Relaxed structures: IrAl

A uniaxial stress strained IrAl along [110]. Positive strain is tensile. The atoms and the rest of the lattice relaxed, so that the only stress is the imposed one.

IrAl (Pm-3m), relaxed in MS1 (VASP):
{"group": "Pm-3m", "cell": {"a": 2.986}, "sites": [["Al", "1b", 0.5, 0.5, 0.5], ["Ir", "1a", 0, 0, 0]]}

IrAl (Pm-3m), +1% uniaxial strain along [110], relaxed in r2SCAN (VASP):
{"group": "Cmmm", "cell": {"a": 4.225, "b": 4.276, "c": 2.985}, "sites": [["Al", "2c", 0, 0.5, 0.5], ["Ir", "2a", 0, 0, 0]]}

IrAl (Pm-3m), +1% uniaxial strain along [110], relaxed in PBEsol (Quantum ESPRESSO):
{"group": "Cmmm", "cell": {"a": 4.219, "b": 4.27, "c": 2.979}, "sites": [["Al", "2c", 0, 0.5, 0.5], ["Ir", "2a", 0, 0, 0]]}

IrAl (Pm-3m), +1% uniaxial strain along [110], relaxed in MS1 (VASP):
{"group": "Cmmm", "cell": {"a": 4.215, "b": 4.265, "c": 2.976}, "sites": [["Al", "2c", 0, 0.5, 0.5], ["Ir", "2a", 0, 0, 0]]}

IrAl (Pm-3m), +1% uniaxial strain along [110], relaxed in LDA (SIESTA):
{"group": "Cmmm", "cell": {"a": 4.193, "b": 4.242, "c": 2.958}, "sites": [["Al", "2c", 0, 0.5, 0.5], ["Ir", "2a", 0, 0, 0]]}

IrAl (Pm-3m), +2% uniaxial strain along [110], relaxed in r2SCAN (VASP):
{"group": "Cmmm", "cell": {"a": 4.216, "b": 4.319, "c": 2.977}, "sites": [["Al", "2c", 0, 0.5, 0.5], ["Ir", "2a", 0, 0, 0]]}

IrAl (Pm-3m), +2% uniaxial strain along [110], relaxed in PBEsol (Quantum ESPRESSO):
{"group": "Cmmm", "cell": {"a": 4.211, "b": 4.312, "c": 2.97}, "sites": [["Al", "2c", 0, 0.5, 0.5], ["Ir", "2a", 0, 0, 0]]}

IrAl (Pm-3m), +2% uniaxial strain along [110], relaxed in MS1 (VASP):
{"group": "Cmmm", "cell": {"a": 4.208, "b": 4.307, "c": 2.966}, "sites": [["Al", "2c", 0, 0.5, 0.5], ["Ir", "2a", 0, 0, 0]]}

IrAl (Pm-3m), +2% uniaxial strain along [110], relaxed in LDA (SIESTA):
{"group": "Cmmm", "cell": {"a": 4.188, "b": 4.284, "c": 2.947}, "sites": [["Al", "2c", 0, 0.5, 0.5], ["Ir", "2a", 0, 0, 0]]}

IrAl (Pm-3m), +3% uniaxial strain along [110], relaxed in r2SCAN (VASP):
{"group": "Cmmm", "cell": {"a": 4.207, "b": 4.361, "c": 2.969}, "sites": [["Al", "2c", 0, 0.5, 0.5], ["Ir", "2a", 0, 0, 0]]}

IrAl (Pm-3m), +3% uniaxial strain along [110], relaxed in PBEsol (Quantum ESPRESSO):
{"group": "Cmmm", "cell": {"a": 4.204, "b": 4.354, "c": 2.961}, "sites": [["Al", "2c", 0, 0.5, 0.5], ["Ir", "2a", 0, 0, 0]]}

IrAl (Pm-3m), +3% uniaxial strain along [110], relaxed in LDA (GPAW):
{"group": "Cmmm", "cell": {"a": 4.183, "b": 4.328, "c": 2.938}, "sites": [["Al", "2c", 0, 0.5, 0.5], ["Ir", "2a", 0, 0, 0]]}

IrAl (Pm-3m), +3% uniaxial strain along [110], relaxed in MS1 (VASP):
{"group": "Cmmm", "cell": {"a": 4.201, "b": 4.349, "c": 2.958}, "sites": [["Al", "2c", 0, 0.5, 0.5], ["Ir", "2a", 0, 0, 0]]}

IrAl (Pm-3m), +3% uniaxial strain along [110], relaxed in SCAN (GPAW):
{"group": "Cmmm", "cell": {"a": 4.176, "b": 4.324, "c": 2.941}, "sites": [["Al", "2c", 0, 0.5, 0.5], ["Ir", "2a", 0, 0, 0]]}

IrAl (Pm-3m), +3% uniaxial strain along [110], other dimensions held, relaxed in r2SCAN (VASP):
{"group": "Cmmm", "cell": {"a": 4.234, "b": 4.361, "c": 2.994}, "sites": [["Al", "2c", 0, 0.5, 0.5], ["Ir", "2a", 0, 0, 0]]}

IrAl (Pm-3m), +3% uniaxial strain along [110], other dimensions held, relaxed in PBEsol (Quantum ESPRESSO):
{"group": "Cmmm", "cell": {"a": 4.228, "b": 4.354, "c": 2.989}, "sites": [["Al", "2c", 0, 0.5, 0.5], ["Ir", "2a", 0, 0, 0]]}

IrAl (Pm-3m), +3% uniaxial strain along [110], other dimensions held, relaxed in MS1 (VASP):
{"group": "Cmmm", "cell": {"a": 4.223, "b": 4.349, "c": 2.986}, "sites": [["Al", "2c", 0, 0.5, 0.5], ["Ir", "2a", 0, 0, 0]]}

IrAl (Pm-3m), +3% uniaxial strain along [110], other dimensions held, relaxed in LDA (SIESTA):
{"group": "Cmmm", "cell": {"a": 4.2, "b": 4.326, "c": 2.97}, "sites": [["Al", "2c", 0, 0.5, 0.5], ["Ir", "2a", 0, 0, 0]]}
